Relaxed structures: LaY2O4I

In LaY2O4I, a fraction x of the Y atoms was replaced by Sb. Every composition used one cell of 16 atoms with 4 of these sites, and the atoms and the lattice relaxed.

LaY2O4I (P4/mmm), relaxed in HSE06 (VASP):
{"group": "P4/mmm", "cell": {"a": 4.012, "c": 9.511}, "sites": [["I", "1b", 0, 0, 0.5], ["La", "1a", 0, 0, 0], ["O", "4i", 0, 0.5, 0.1576], ["Y", "2h", 0.5, 0.5, 0.2469]]}

La2Y3SbO8I2 (I4mm), relaxed in PBEsol (Quantum ESPRESSO):
{"group": "I4mm", "cell": {"a": 5.585, "c": 18.731}, "sites": [["I", "4b", 0, 0.5, 0.2554], ["La", "4b", 0, 0.5, 0.4965], ["O", "8c", 0.2459, 0.2459, 0.0804], ["O", "8c", 0.2497, 0.2497, 0.4199], ["Sb", "2a", 0, 0, 0.1261], ["Y", "2a", 0, 0, 0.3691], ["Y", "2a", 0, 0, 0.6291], ["Y", "2a", 0, 0, 0.8707]]}

La2Y3SbO8I2 (I4mm), relaxed in r2SCAN (VASP):
{"group": "I4mm", "cell": {"a": 5.621, "c": 19.084}, "sites": [["I", "4b", 0, 0.5, 0.2568], ["La", "4b", 0, 0.5, 0.4961], ["O", "8c", 0.2441, 0.2441, 0.0796], ["O", "8c", 0.2497, 0.2497, 0.4206], ["Sb", "2a", 0, 0, 0.1237], ["Y", "2a", 0, 0, 0.3703], ["Y", "2a", 0, 0, 0.6269], ["Y", "2a", 0, 0, 0.872]]}

LaYSbO4I (I4/mmm), relaxed in PBEsol (Quantum ESPRESSO):
{"group": "I4/mmm", "cell": {"a": 5.549, "c": 18.66}, "sites": [["I", "4d", 0, 0.5, 0.25], ["La", "4c", 0, 0.5, 0], ["O", "16m", 0.2468, 0.2468, 0.081], ["Sb", "4e", 0, 0, 0.1288], ["Y", "4e", 0, 0, 0.365]]}

LaYSbO4I (I4/mmm), relaxed in r2SCAN (VASP):
{"group": "I4/mmm", "cell": {"a": 5.573, "c": 19.022}, "sites": [["I", "4d", 0, 0.5, 0.25], ["La", "4c", 0, 0.5, 0], ["O", "16m", 0.2451, 0.2451, 0.0802], ["Sb", "4e", 0, 0, 0.1264], ["Y", "4e", 0, 0, 0.3662]]}

La2YSb3O8I2 (I4mm), relaxed in PBEsol (Quantum ESPRESSO):
{"group": "I4mm", "cell": {"a": 5.527, "c": 18.87}, "sites": [["I", "4b", 0, 0.5, 0.255], ["La", "4b", 0, 0.5, 0.497], ["O", "8c", 0.2473, 0.2473, 0.4196], ["O", "8c", 0.2498, 0.2498, 0.5804], ["Sb", "2a", 0, 0, 0.132], ["Sb", "2a", 0, 0, 0.3695], ["Sb", "2a", 0, 0, 0.6303], ["Y", "2a", 0, 0, 0.8641]]}

La2YSb3O8I2 (I4mm), relaxed in r2SCAN (VASP):
{"group": "I4mm", "cell": {"a": 5.54, "c": 19.325}, "sites": [["I", "4b", 0, 0.5, 0.257], ["La", "4b", 0, 0.5, 0.4964], ["O", "8c", 0.2457, 0.2457, 0.4206], ["O", "8c", 0.2498, 0.2498, 0.5795], ["Sb", "2a", 0, 0, 0.1287], ["Sb", "2a", 0, 0, 0.3721], ["Sb", "2a", 0, 0, 0.6273], ["Y", "2a", 0, 0, 0.8648]]}

LaSb2O4I (P4/mmm), relaxed in HSE06 (VASP):
{"group": "P4/mmm", "cell": {"a": 3.89, "c": 9.613}, "sites": [["I", "1b", 0, 0, 0.5], ["La", "1a", 0, 0, 0], ["O", "4i", 0, 0.5, 0.1596], ["Sb", "2h", 0.5, 0.5, 0.2625]]}

LaSb2O4I (P4/mmm), relaxed in PBEsol (Quantum ESPRESSO):
{"group": "P4/mmm", "cell": {"a": 3.899, "c": 9.439}, "sites": [["I", "1b", 0, 0, 0.5], ["La", "1a", 0, 0, 0], ["O", "4i", 0, 0.5, 0.1612], ["Sb", "2h", 0.5, 0.5, 0.267]]}
